Computed properties of FeRuRhGe (F-43m)

This crystal was modelled from MnRuRhGe (F-43m) by replacing Mn by Fe.

Structure relaxed by PBEsol in our DFT code. Relaxed separately: the hybrid HSE06 (our DFT code), the machine-learned potential MACE-MPA-0 and r2SCAN (GPAW).

Computing times, on virtual CPUs of a shared AMD EPYC server
Method | k-points | One run
PBEsol (our DFT code) | 11×11×11 | 45 s on 1 CPU
r2SCAN (GPAW) | 11×11×11 | not given
HSE06 (our DFT code) | 9×9×9 | 37 s on 8 CPUs
HSE12 (our DFT code) | 9×9×9 | 43 s on 8 CPUs
RPA@PBEsol (VASP) | n/a | not given
MACE-MPA-0 | n/a | under 1 s on 1 CPU
One run is the wall time to compute the 4-atom cell from scratch, at fixed geometry with those k-points, plus any analysis of its bands, orbitals and charges, which differs between methods. The RPA's time for a cell covers about twenty starts of its program, on the primitive cell and several k-meshes, which count as one run.

HSE06 tends to make a metal's bands too wide and its moments too large, so a GGA is often nearer to measurement. The density of states is a broadened average over interpolated bands, and can be 20% or more from the value at the Fermi level itself. Bulk FeRuRhGe was computed with parallel spins. At its relaxed geometry under PBEsol, one antiparallel start ends about 40 meV per magnetic atom higher, and no other order was tried.

The crystal is cubic (F-43m). Its primitive cell in POSCAR format:
FeRuRhGe
1.0
0 2.97 2.97
2.97 0 2.97
2.97 2.97 0
Fe Ge Ru Rh
1 1 1 1
Direct
0 0 0
0.5 0.5 0.5
0.75 0.75 0.75
0.25 0.25 0.25

At 0 K, PBEsol finds no imaginary vibration at the zone centre. The RPA's numerical error is about 5 meV per atom in a crystal with a clear gap and 15 in one without (40 in a magnetic metal), or at times three times that, so it doesn't resolve smaller differences. Its formation energies count from magnetic elements whose own energies can be 0.1 to 0.2 eV per atom off. In RPA@PBEsol (VASP), at the PBEsol geometry and so with some strain energy, this crystal's formation energy from the elements is −0.325 eV/atom.

Formation energy (eV/atom): PBEsol gives −0.225, HSE06 gives −0.583, MACE-MPA-0 gives −0.237, r2SCAN gives −0.323
Spin moment per atom (μB): PBEsol gives 1.07, HSE06 gives 1.25, r2SCAN gives 1.16
Volume per atom (Å³): PBEsol gives 13.10, HSE06 gives 13.36, MACE-MPA-0 gives 13.75, r2SCAN gives 13.48
Bulk modulus (GPa): PBEsol gives 238, HSE06 gives 238, MACE-MPA-0 gives 239
Density of states at E_F (states/eV per atom): PBEsol gives 0.82, HSE06 gives 0.27, r2SCAN gives 0.54
Shear modulus (GPa): PBEsol gives 91, HSE06 gives 84, MACE-MPA-0 gives 80

It has no band gap in PBEsol, and the states at the Fermi level are mainly Fe d. It has none in HSE06 or HSE12 either. VdW-DF2 in the program VASP disagrees on the formation energy, giving −0.062 eV/atom.